LaY3Se4 (Pm-3m)

LaY3Se4 was modelled from LaSe (Fm-3m) by replacing 75% of the La by Y in an ordered pattern.

How was it computed?
We optimised the atoms and lattice with plane-wave LDA in VASP, keeping the symmetry. For comparison we relaxed it with the machine-learned potential PET-OMAD-S.

Computing times, on virtual CPUs of a shared server
Method | k-points | One run
LDA (VASP) | 6×6×6 | 84 s on 1 CPU
PET-OMAD-S | n/a | under 1 s on 1 CPU
One run is the wall time to compute the 8-atom cell from scratch, at fixed geometry with those k-points, plus any analysis of its bands, orbitals and charges, which differs between methods.

The density of states is a broadened average over interpolated bands, and can be 20% or more from the value at the Fermi level itself.

What does the calculation predict?
Method | Formation energy (eV/atom) | Volume per atom (Å³) | Bulk modulus (GPa) | Density of states within 0.4 eV of E_F (states/eV per atom)
LDA | −1.914 | 23.70 | n/a | 0.49
PET-OMAD-S | −1.838 | 24.09 | 82 | n/a

It has no band gap in LDA, and the states at the Fermi level are mainly Y d. Local-orbital vdW-DF in the program SIESTA disagrees on the volume per atom, giving 26.63 Å³.

What is known of its stability?
At 0 K, LDA finds no imaginary vibration at the zone centre. Its LDA energy of mixing from LaSe and YSe in the Fm-3m structure is +33 meV/atom.

Where are the atoms?
The crystal is cubic (Pm-3m). Its primitive cell in POSCAR format:
LaY3Se4
1.0
0 5.7448 0
0 0 5.7448
5.7448 0 0
Se La Y
4 1 3
Direct
0.5 0.5 0.5
0.5 0 0
0 0.5 0
0 0 0.5
0 0 0
0 0.5 0.5
0.5 0 0.5
0.5 0.5 0